Relaxed structures: ZnSiO3

One point defect at a time was put into ZnSiO3: Si vacancy; Zn vacancy; Si-on-Zn antisite. The perfect cell has 40 atoms. Its lattice was held, and the atoms relaxed.

A neutral Si-on-Zn antisite in ZnSiO3 (R32), 40-atom cell, relaxed in PBEsol (VASP):
{"group": "R3", "cell": {"a": 9.833, "c": 12.775}, "sites": [["O", "9b", 0.0008, 0.1355, 0.0004], ["O", "9b", 0.0033, 0.321, 0.4999], ["O", "9b", 0.0072, 0.848, 0.168], ["O", "9b", 0.0369, 0.6918, 0.3277], ["O", "9b", 0.041, 0.2087, 0.3336], ["O", "9b", 0.1306, 0.6755, 0.1544], ["O", "9b", 0.162, 0.1521, 0.8327], ["O", "9b", 0.1756, 0.0261, 0.6623], ["Si", "3a", 0, 0, 0.1013], ["Si", "3a", 0, 0, 0.6083], ["Si", "3a", 0, 0, 0.8994], ["Si", "9b", 0.0052, 0.5066, 0.8947], ["Si", "9b", 0.1634, 0.8234, 0.4331], ["Zn", "3a", 0, 0, 0.4207], ["Zn", "9b", 0.1623, 0.3338, 0.7276], ["Zn", "9b", 0.1678, 0.8295, 0.9558]]}
